Relaxed structures: Ru3Pd3Al5Sn

Biaxial strain was applied to Ru3Pd3Al5Sn in the (001) plane. Positive strain is tensile. Indices refer to the conventional cell of the ordered crystal (Cmm2). On the tetragonal axes of the simpler crystal in which Al and Sn aren't told apart, (001) is of the type {001}. The atoms and the rest of the lattice relaxed, so that the only stress is the imposed one.

Ru3Pd3Al5Sn (Cmm2), -1% biaxial strain in the (001) plane, relaxed in r2SCAN (VASP):
{"group": "Cmm2", "cell": {"a": 4.316, "b": 12.954, "c": 6.055}, "sites": [["Al", "2b", 0, 0.5, 0.7635], ["Al", "4e", 0, 0.1662, 0.7652], ["Al", "4e", 0, 0.1703, 0.2283], ["Pd", "2a", 0, 0, 0.5123], ["Pd", "4e", 0, 0.3267, 0.5018], ["Ru", "2a", 0, 0, 0.996], ["Ru", "4e", 0, 0.3325, 0.9944], ["Sn", "2b", 0, 0.5, 0.2488]]}

Ru3Pd3Al5Sn (Cmm2), -1% biaxial strain in the (001) plane, relaxed in PBEsol (VASP):
{"group": "Cmm2", "cell": {"a": 4.305, "b": 12.923, "c": 6.03}, "sites": [["Al", "2b", 0, 0.5, 0.7626], ["Al", "4e", 0, 0.1662, 0.7643], ["Al", "4e", 0, 0.1701, 0.2296], ["Pd", "2a", 0, 0, 0.5119], ["Pd", "4e", 0, 0.3268, 0.5018], ["Ru", "2a", 0, 0, 0.9961], ["Ru", "4e", 0, 0.3326, 0.9945], ["Sn", "2b", 0, 0.5, 0.2489]]}

Ru3Pd3Al5Sn (Cmm2), -0.5% biaxial strain in the (001) plane, relaxed in r2SCAN (VASP):
{"group": "Cmm2", "cell": {"a": 4.338, "b": 13.02, "c": 6.027}, "sites": [["Al", "2b", 0, 0.5, 0.7634], ["Al", "4e", 0, 0.1661, 0.7649], ["Al", "4e", 0, 0.1703, 0.2287], ["Pd", "2a", 0, 0, 0.5118], ["Pd", "4e", 0, 0.3265, 0.5017], ["Ru", "2a", 0, 0, 0.9963], ["Ru", "4e", 0, 0.3325, 0.9945], ["Sn", "2b", 0, 0.5, 0.2491]]}

Ru3Pd3Al5Sn (Cmm2), -0.5% biaxial strain in the (001) plane, relaxed in PBEsol (VASP):
{"group": "Cmm2", "cell": {"a": 4.327, "b": 12.989, "c": 6.0}, "sites": [["Al", "2b", 0, 0.5, 0.7624], ["Al", "4e", 0, 0.1661, 0.7639], ["Al", "4e", 0, 0.17, 0.23], ["Pd", "2a", 0, 0, 0.5115], ["Pd", "4e", 0, 0.3266, 0.5017], ["Ru", "2a", 0, 0, 0.9964], ["Ru", "4e", 0, 0.3325, 0.9947], ["Sn", "2b", 0, 0.5, 0.2492]]}

Ru3Pd3Al5Sn (Cmm2), +0.5% biaxial strain in the (001) plane, relaxed in r2SCAN (VASP):
{"group": "Cmm2", "cell": {"a": 4.381, "b": 13.15, "c": 5.975}, "sites": [["Al", "2a", 0, 0, 0.237], ["Al", "4e", 0, 0.3298, 0.7707], ["Al", "4e", 0, 0.3339, 0.2357], ["Pd", "2b", 0, 0.5, 0.4889], ["Pd", "4e", 0, 0.174, 0.4987], ["Ru", "2b", 0, 0.5, 0.0032], ["Ru", "4e", 0, 0.1676, 0.0053], ["Sn", "2a", 0, 0, 0.7503]]}

Ru3Pd3Al5Sn (Cmm2), +0.5% biaxial strain in the (001) plane, relaxed in PBEsol (VASP):
{"group": "Cmm2", "cell": {"a": 4.37, "b": 13.119, "c": 5.947}, "sites": [["Al", "2b", 0, 0.5, 0.762], ["Al", "4e", 0, 0.166, 0.7633], ["Al", "4e", 0, 0.17, 0.2306], ["Pd", "2a", 0, 0, 0.5108], ["Pd", "4e", 0, 0.3261, 0.5014], ["Ru", "2a", 0, 0, 0.997], ["Ru", "4e", 0, 0.3325, 0.9949], ["Sn", "2b", 0, 0.5, 0.2498]]}

Ru3Pd3Al5Sn (Cmm2), +1% biaxial strain in the (001) plane, relaxed in r2SCAN (VASP):
{"group": "Cmm2", "cell": {"a": 4.403, "b": 13.216, "c": 5.951}, "sites": [["Al", "2b", 0, 0.5, 0.7629], ["Al", "4e", 0, 0.166, 0.764], ["Al", "4e", 0, 0.1702, 0.2296], ["Pd", "2a", 0, 0, 0.5108], ["Pd", "4e", 0, 0.3258, 0.5012], ["Ru", "2a", 0, 0, 0.9971], ["Ru", "4e", 0, 0.3324, 0.9948], ["Sn", "2b", 0, 0.5, 0.25]]}

Ru3Pd3Al5Sn (Cmm2), +1% biaxial strain in the (001) plane, relaxed in PBEsol (VASP):
{"group": "Cmm2", "cell": {"a": 4.392, "b": 13.184, "c": 5.922}, "sites": [["Al", "2b", 0, 0.5, 0.7619], ["Al", "4e", 0, 0.166, 0.7631], ["Al", "4e", 0, 0.1699, 0.2309], ["Pd", "2a", 0, 0, 0.5105], ["Pd", "4e", 0, 0.3258, 0.5012], ["Ru", "2a", 0, 0, 0.9973], ["Ru", "4e", 0, 0.3325, 0.995], ["Sn", "2b", 0, 0.5, 0.2501]]}

Ru3Pd3Al5Sn (Cmm2), +1% biaxial strain in the (001) plane, other dimensions held, relaxed in r2SCAN (VASP):
{"group": "Cmm2", "cell": {"a": 4.403, "b": 13.216, "c": 6.0}, "sites": [["Al", "2b", 0, 0.5, 0.7635], ["Al", "4e", 0, 0.166, 0.7646], ["Al", "4e", 0, 0.1704, 0.2287], ["Pd", "2a", 0, 0, 0.5113], ["Pd", "4e", 0, 0.3259, 0.5012], ["Ru", "2a", 0, 0, 0.9971], ["Ru", "4e", 0, 0.3325, 0.9947], ["Sn", "2b", 0, 0.5, 0.2496]]}

Ru3Pd3Al5Sn (Cmm2), +1% biaxial strain in the (001) plane, other dimensions held, relaxed in PBEsol (VASP):
{"group": "Cmm2", "cell": {"a": 4.392, "b": 13.184, "c": 5.972}, "sites": [["Al", "2b", 0, 0.5, 0.7624], ["Al", "4e", 0, 0.166, 0.7636], ["Al", "4e", 0, 0.1701, 0.23], ["Pd", "2a", 0, 0, 0.511], ["Pd", "4e", 0, 0.3259, 0.5012], ["Ru", "2a", 0, 0, 0.9973], ["Ru", "4e", 0, 0.3325, 0.9949], ["Sn", "2b", 0, 0.5, 0.2498]]}
